Relaxed structures from a DFT study of Ce on Ti's site in TiO2 (I41/amd)

They can include metastable forms and reference structures, such as a clean host or a free molecule. Learned potentials proposed many of the starting structures, and made any amorphous part.

A periodic cell (CeO48Ti23, charge +4), relaxed in DD-RSH-CAM:
72
Lattice="0 0 9.58 -7.5551 7.5551 0 -9.4438 -1.8888 4.79" pbc="T T T"
Ti -3.947 2.857 1.187
Ti -7.666 6.375 1.246
O -9.414 6.778 1.562
O -5.752 2.807 1.67
O -7.484 6.623 3.123
O -11.306 6.699 3.095
O -7.66 2.802 3.166
O -3.935 2.837 3.297
Ti -9.507 3.181 3.468
Ti -9.472 6.784 3.55
Ti -5.616 -0.965 3.563
Ti -5.812 2.789 3.654
O -9.455 4.903 3.871
O -9.469 0.613 3.998
O -5.78 0.9 4.022
O -1.889 1.028 4.006
O -13.175 4.711 3.987
O -5.755 4.682 4.073
O -9.375 3.075 5.395
O -5.372 -0.983 5.489
O -9.484 6.677 5.512
O -5.859 2.76 5.614
O -13.36 2.863 5.575
O -7.994 -1.018 5.753
Ti -13.046 4.722 5.936
Ti -5.52 0.849 5.956
Ti -1.903 1.001 5.985
Ce -9.571 1.113 6
Ti -5.682 4.615 6.019
Ti -9.406 4.886 6.023
O -15.141 5.287 6.248
O -7.462 0.087 6.4
O -3.78 1.013 6.373
O -11.293 4.671 6.409
O -7.572 4.8 6.475
O -11.568 0.927 6.551
O -1.934 0.872 7.894
O -5.746 1.003 7.863
O -13.309 4.657 7.857
O -5.708 4.727 7.995
O -9.466 4.781 7.963
O -9.341 0.989 8.101
Ti -3.811 0.976 8.379
Ti -11.36 4.741 8.405
Ti -7.557 4.663 8.396
Ti -11.612 1.009 8.484
Ti -15.098 4.685 8.528
Ti -7.565 0.851 8.57
O -7.558 2.848 8.844
O -11.402 2.86 8.818
O -3.796 2.852 8.835
O -11.416 6.632 8.759
O -7.49 -0.994 8.879
O -7.581 6.708 8.99
O -3.859 0.967 10.306
O -11.348 4.759 10.328
O -7.559 0.907 10.41
O -11.395 0.984 10.401
O -15.074 4.668 10.376
O -7.539 4.677 10.435
Ti -11.361 6.657 10.713
Ti -7.458 -1.033 10.805
Ti -7.608 2.755 10.808
Ti -11.381 2.862 10.79
O -9.442 -0.988 11.098
O -9.491 2.922 11.141
O -5.631 -0.941 11.165
O -13.273 2.792 11.22
O -7.515 -1.084 12.676
O -11.349 2.857 12.748
Ti -9.432 -1.048 12.909
Ti -13.268 2.845 13.173

A periodic cell (CeO48Ti23, charge +3, net moment 1 μB), relaxed in DD-RSH-CAM:
72
Lattice="0 0 9.58 -7.5551 7.5551 0 -9.4438 -1.8888 4.79" pbc="T T T"
Ti -4.157 2.875 0.875
Ti -7.555 6.525 1.188
O -9.454 6.625 1.633
O -5.76 2.849 1.712
O -3.368 2.814 3.11
O -7.68 2.837 3.238
O -7.551 6.617 3.153
O -11.329 6.688 3.169
Ti -9.601 2.875 3.548
Ti -5.648 -0.889 3.587
Ti -9.433 6.606 3.571
Ti -5.994 2.844 3.674
O -9.5 0.947 3.871
O -5.628 0.995 4.018
O -5.661 4.682 3.991
O -13.249 4.768 4.011
O -9.47 4.782 3.972
O -1.837 0.987 4.114
O -9.489 -1.085 5.466
O -13.295 2.831 5.512
O -9.645 2.94 5.474
O -5.663 -0.916 5.557
O -5.724 2.834 5.575
O -9.479 6.6 5.576
Ce -9.434 0.915 6.043
Ti -5.585 0.949 6.006
Ti -5.727 4.73 5.98
Ti -13.25 4.772 5.99
Ti -9.497 4.763 5.979
Ti -1.866 0.826 6.067
O -3.746 0.947 6.422
O -15.118 4.722 6.407
O -7.611 4.691 6.387
O -11.379 4.757 6.431
O -7.419 0.953 6.54
O -11.989 1.005 6.903
O -9.484 4.656 7.942
O -5.715 4.747 7.925
O -5.579 0.887 8.014
O -1.872 0.879 7.983
O -13.234 4.693 7.954
O -9.346 0.955 8.254
Ti -7.608 4.72 8.348
Ti -3.72 0.862 8.375
Ti -15.115 4.709 8.377
Ti -11.365 4.729 8.376
Ti -7.368 0.908 8.509
O -3.921 2.855 8.694
O -7.553 6.538 8.746
O -7.486 -0.967 8.839
O -11.306 6.595 8.816
Ti -11.01 0.949 8.905
O -11.355 2.826 8.914
O -7.487 2.812 8.858
O -3.774 1.005 10.324
O -15.134 4.693 10.337
O -7.6 4.701 10.344
O -7.536 0.931 10.425
O -11.38 4.782 10.384
O -11.23 0.954 10.635
Ti -7.688 2.829 10.733
Ti -7.526 -0.989 10.788
Ti -11.431 2.998 10.831
Ti -11.327 6.653 10.806
O -9.42 -1.036 11.189
O -5.656 -0.927 11.212
O -13.272 2.876 11.184
O -9.496 2.915 11.19
O -7.537 -0.934 12.757
O -11.422 2.912 12.763
Ti -9.397 -1.017 13.104
Ti -13.324 2.964 13.129

A periodic cell (CeO48Ti23, charge +2), relaxed in DD-RSH-CAM:
72
Lattice="0 0 9.58 -7.5551 7.5551 0 -9.4438 -1.8888 4.79" pbc="T T T"
Ti -3.848 2.819 1.207
Ti -7.521 6.542 1.174
O -5.69 2.829 1.624
O -9.419 6.621 1.588
O -11.31 6.599 3.129
O -7.535 6.64 3.134
O -3.865 2.831 3.216
O -7.582 2.864 3.176
Ti -9.491 2.878 3.504
Ti -9.413 6.595 3.539
Ti -5.595 -1.034 3.562
Ti -5.728 2.867 3.591
O -9.386 0.925 3.842
O -9.451 4.78 3.936
O -5.64 0.909 3.964
O -1.932 0.953 4.048
O -13.206 4.674 4.001
O -5.704 4.715 4.013
O -9.331 -1.079 5.45
O -9.45 2.963 5.441
O -5.602 -0.976 5.511
O -13.234 2.798 5.546
O -5.642 2.795 5.53
O -9.435 6.619 5.54
Ti -5.412 0.894 5.799
Ti -1.792 0.938 5.931
Ce -9.403 0.951 6.018
Ti -13.209 4.673 5.975
Ti -5.675 4.665 6
Ti -9.455 4.788 5.962
O -15.084 4.689 6.414
O -11.338 4.719 6.401
O -7.56 4.692 6.407
O -11.455 0.936 6.528
O -3.725 0.919 6.507
O -7.171 0.916 6.734
O -6.104 0.902 7.702
O -5.674 4.632 7.947
O -13.222 4.719 7.944
O -9.461 4.688 7.926
O -1.792 0.918 8.008
O -9.509 0.922 8.224
Ti -7.573 4.695 8.348
Ti -3.488 0.929 8.437
Ti -15.097 4.693 8.367
Ti -11.341 4.725 8.363
Ti -11.501 0.966 8.476
O -7.538 6.526 8.74
Ti -7.776 0.921 8.757
O -11.395 2.837 8.822
O -3.804 2.78 8.803
O -11.349 6.632 8.776
O -7.563 -0.987 8.89
O -7.601 2.802 8.887
O -11.332 4.734 10.326
O -11.381 0.941 10.406
O -3.755 0.932 10.352
O -15.081 4.653 10.372
O -7.54 4.711 10.357
O -7.585 0.916 10.54
Ti -7.475 -1.097 10.8
Ti -11.37 2.859 10.772
Ti -7.569 2.895 10.824
Ti -11.3 6.591 10.76
O -9.417 -1.017 11.172
O -5.632 -0.983 11.177
O -13.236 2.825 11.202
O -9.472 2.89 11.167
O -7.495 -1.044 12.746
O -11.355 2.814 12.736
Ti -9.313 -1.01 13.115
Ti -13.246 2.789 13.159

A periodic cell (CeO48Ti23), relaxed in DD-RSH-CAM:
72
Lattice="0 0 9.58 -7.5551 7.5551 0 -9.4438 -1.8888 4.79" pbc="T T T"
Ti -3.851 2.847 1.237
Ti -7.54 6.534 1.157
O -5.687 2.838 1.647
O -9.44 6.608 1.601
O -7.577 2.862 3.15
O -7.542 6.658 3.127
O -11.336 6.647 3.159
O -3.863 2.828 3.263
Ti -9.456 2.889 3.481
Ti -9.435 6.634 3.548
Ti -5.654 -0.943 3.6
Ti -5.692 2.822 3.638
O -9.439 0.944 3.782
O -9.436 4.809 3.924
O -1.915 0.968 4.034
O -13.216 4.721 4.024
O -5.703 4.726 4.027
O -5.714 0.932 4.056
O -9.436 -1.105 5.405
O -9.479 2.993 5.407
O -9.451 6.633 5.538
O -5.647 -0.948 5.571
O -13.25 2.839 5.57
O -5.666 2.829 5.584
Ti -9.457 4.797 5.946
Ce -9.442 0.944 5.99
Ti -5.59 0.93 6.03
Ti -1.88 0.952 5.987
Ti -13.221 4.722 5.987
Ti -5.67 4.718 5.987
O -3.756 0.949 6.436
O -15.106 4.704 6.404
O -7.561 4.725 6.39
O -11.339 4.753 6.406
O -7.395 0.934 6.57
O -11.493 0.972 6.57
O -1.863 0.904 7.936
O -9.454 4.666 7.918
O -5.66 4.675 7.947
O -13.221 4.716 7.951
O -5.575 0.937 8.05
O -9.438 0.939 8.197
Ti -7.565 4.695 8.339
Ti -3.757 0.954 8.426
Ti -15.112 4.709 8.375
Ti -11.332 4.735 8.375
Ti -7.508 0.931 8.492
Ti -11.396 0.955 8.493
O -7.546 6.521 8.712
O -7.5 -0.964 8.83
O -7.516 2.809 8.829
O -3.72 2.844 8.848
O -11.376 2.85 8.83
O -11.286 6.604 8.818
O -7.557 4.701 10.329
O -7.516 0.932 10.42
O -3.783 0.95 10.375
O -11.381 0.957 10.419
O -15.099 4.707 10.351
O -11.354 4.737 10.35
Ti -7.515 -0.984 10.779
Ti -7.561 2.824 10.778
Ti -11.371 2.873 10.777
Ti -11.328 6.614 10.778
O -9.43 -0.983 11.134
O -9.457 2.879 11.136
O -5.651 -0.955 11.206
O -13.237 2.852 11.204
O -7.535 -0.999 12.725
O -11.35 2.879 12.725
Ti -9.434 -1.008 13.061
Ti -13.234 2.833 13.18

A periodic cell (CeO48Ti23, charge +1, net moment 1 μB), relaxed in DD-RSH-CAM:
72
Lattice="0 0 9.58 -7.5551 7.5551 0 -9.4438 -1.8888 4.79" pbc="T T T"
Ti -3.864 2.851 1.242
Ti -7.536 6.521 1.186
O -9.438 6.631 1.608
O -5.7 2.835 1.664
O -7.544 6.676 3.128
O -7.606 2.795 3.174
O -11.335 6.665 3.163
O -3.857 2.839 3.26
Ti -9.463 3.102 3.459
Ti -9.44 6.722 3.547
Ti -5.647 -0.943 3.61
O -9.442 0.941 3.595
Ti -5.688 2.81 3.649
O -9.427 4.863 3.911
O -1.914 0.992 4.043
O -13.216 4.721 4.026
O -5.728 4.715 4.028
O -5.706 0.929 4.064
O -9.409 -1.111 5.377
O -9.483 2.997 5.378
O -9.463 6.641 5.545
O -5.648 -0.949 5.577
O -13.249 2.838 5.576
O -5.651 2.821 5.589
Ce -9.444 0.942 5.981
Ti -5.58 0.925 6.037
Ti -1.874 0.971 6.001
Ti -13.221 4.722 5.992
Ti -5.667 4.713 5.992
Ti -9.462 4.809 5.977
O -15.105 4.695 6.415
O -7.56 4.704 6.398
O -11.338 4.756 6.414
O -3.743 0.942 6.45
O -7.414 0.93 6.556
O -11.478 0.966 6.554
O -9.453 4.646 7.916
O -5.584 0.934 8.046
O -1.835 0.978 7.96
O -13.22 4.716 7.958
O -5.662 4.66 7.953
O -9.44 0.94 8.157
Ti -7.557 4.61 8.336
Ti -3.763 0.963 8.436
Ti -15.104 4.691 8.382
Ti -11.339 4.751 8.381
Ti -7.511 0.898 8.485
Ti -11.398 0.99 8.484
O -7.567 6.466 8.701
O -7.499 -0.971 8.834
O -7.519 2.784 8.837
O -11.375 2.856 8.832
O -11.262 6.616 8.817
O -3.729 2.847 8.856
O -7.538 4.69 10.336
O -7.55 0.92 10.42
O -11.348 0.968 10.417
O -3.799 0.955 10.378
O -15.079 4.695 10.354
O -11.371 4.748 10.352
Ti -7.507 -0.99 10.778
Ti -7.566 2.805 10.791
Ti -11.377 2.878 10.779
Ti -11.329 6.621 10.781
O -9.428 -1.067 11.125
O -9.458 2.959 11.128
O -5.657 -0.954 11.218
O -13.23 2.848 11.218
O -7.552 -0.968 12.742
O -11.333 2.851 12.74
Ti -9.423 -1.214 13.036
Ti -13.239 2.831 13.189

A periodic cell (CeO48Ti23, charge +3, atomic moments summing to 0.9 μB), relaxed in r2SCAN:
72
Lattice="0 0 9.58 -7.5551 7.5551 0 -9.4438 -1.8888 4.79" pbc="T T T"
Ti -4.129 2.876 0.874
Ti -7.543 6.51 1.194
O -9.436 6.617 1.617
O -5.761 2.842 1.674
O -3.453 2.82 3.17
O -7.544 6.617 3.181
O -11.314 6.672 3.189
O -7.651 2.828 3.252
Ti -5.637 -0.884 3.581
Ti -5.917 2.84 3.638
Ti -9.574 2.855 3.554
Ti -9.427 6.602 3.581
O -9.501 0.939 3.853
O -5.565 0.997 3.988
O -5.598 4.686 3.965
O -13.242 4.776 3.989
O -9.443 4.759 3.97
O -1.871 0.981 4.088
O -9.485 -1.085 5.489
O -13.256 2.841 5.541
O -9.698 2.919 5.505
O -5.683 -0.909 5.568
O -5.706 2.834 5.582
O -9.474 6.597 5.594
Ti -5.631 0.957 6.003
Ti -5.729 4.72 5.974
Ti -13.239 4.779 5.987
Ti -9.492 4.751 5.986
Ti -1.875 0.835 6.078
Ce -9.588 0.9 6.056
O -3.757 0.959 6.396
O -15.113 4.718 6.386
O -7.611 4.668 6.364
O -11.372 4.786 6.418
O -7.485 0.973 6.499
O -12.013 1.012 6.944
O -5.717 4.741 7.944
O -5.593 0.883 8.015
O -1.86 0.886 8.01
O -9.484 4.62 7.971
O -13.229 4.705 7.971
O -9.375 0.967 8.275
Ti -3.717 0.88 8.358
Ti -15.109 4.71 8.378
Ti -11.367 4.734 8.388
Ti -7.609 4.707 8.352
Ti -7.402 0.91 8.462
O -3.899 2.859 8.651
O -7.548 6.548 8.735
O -7.497 -0.968 8.804
O -7.476 2.81 8.825
O -11.296 6.603 8.799
Ti -11.071 0.956 8.928
O -11.395 2.833 8.898
O -3.722 1.013 10.344
O -7.547 0.925 10.427
O -15.136 4.693 10.357
O -7.589 4.686 10.358
O -11.369 4.79 10.407
O -11.253 0.96 10.699
Ti -7.677 2.808 10.733
Ti -7.518 -0.984 10.774
Ti -11.43 2.996 10.85
Ti -11.308 6.669 10.802
O -9.414 -1.024 11.16
O -5.64 -0.909 11.179
O -13.277 2.867 11.166
O -9.495 2.907 11.176
O -7.521 -0.914 12.766
O -11.416 2.912 12.794
Ti -9.379 -1.007 13.104
Ti -13.319 2.961 13.129

A periodic cell (CeO48Ti23, charge +1, net moment 1 μB), relaxed in DD-RSH-CAM:
72
Lattice="0 0 9.58 -7.5551 7.5551 0 -9.4438 -1.8888 4.79" pbc="T T T"
Ti -3.866 2.854 1.205
Ti -7.538 6.526 1.153
O -5.697 2.851 1.637
O -9.434 6.595 1.597
O -7.602 2.865 3.139
O -7.541 6.655 3.119
O -11.328 6.674 3.158
O -3.922 2.825 3.273
Ti -9.488 2.88 3.489
Ti -9.425 6.626 3.538
Ti -5.638 -0.952 3.593
Ti -5.778 2.832 3.639
O -9.443 0.948 3.819
O -9.453 4.804 3.928
O -1.862 0.996 4.016
O -13.221 4.722 4.015
O -5.724 4.727 4.021
O -5.735 0.935 4.057
O -9.427 -1.088 5.42
O -9.463 2.977 5.419
O -9.444 6.644 5.524
O -5.64 -0.949 5.561
O -13.252 2.84 5.56
O -5.686 2.83 5.576
Ti -9.465 4.809 5.939
Ce -9.446 0.944 5.997
Ti -5.581 0.927 5.995
Ti -1.867 0.959 5.972
Ti -13.222 4.723 5.982
Ti -5.676 4.724 5.983
O -3.75 0.929 6.429
O -15.107 4.699 6.399
O -11.339 4.748 6.399
O -7.568 4.741 6.386
O -7.391 0.913 6.6
O -11.499 0.977 6.599
O -1.841 0.911 7.931
O -13.222 4.722 7.948
O -9.458 4.674 7.91
O -5.672 4.656 7.947
O -5.522 0.954 8.064
Ti -7.577 4.7 8.325
O -9.444 0.944 8.389
Ti -3.665 0.946 8.429
Ti -15.112 4.705 8.366
Ti -11.33 4.738 8.365
Ti -7.282 0.926 8.519
Ti -11.603 0.963 8.518
O -7.546 6.529 8.713
O -7.533 -0.945 8.814
O -11.353 2.834 8.813
O -7.582 2.782 8.802
O -3.706 2.844 8.847
O -11.271 6.606 8.812
O -15.099 4.716 10.339
O -11.349 4.731 10.338
O -7.558 4.691 10.312
O -7.433 0.931 10.43
O -3.761 0.95 10.367
O -11.46 0.96 10.43
Ti -7.512 -0.987 10.776
Ti -7.581 2.823 10.763
Ti -11.377 2.88 10.776
Ti -11.325 6.613 10.774
O -9.422 -0.954 11.138
O -9.469 2.846 11.135
O -5.642 -0.975 11.201
O -13.25 2.87 11.201
O -7.532 -0.993 12.723
O -11.357 2.88 12.721
Ti -9.401 -1.01 13.069
Ti -13.251 2.84 13.172
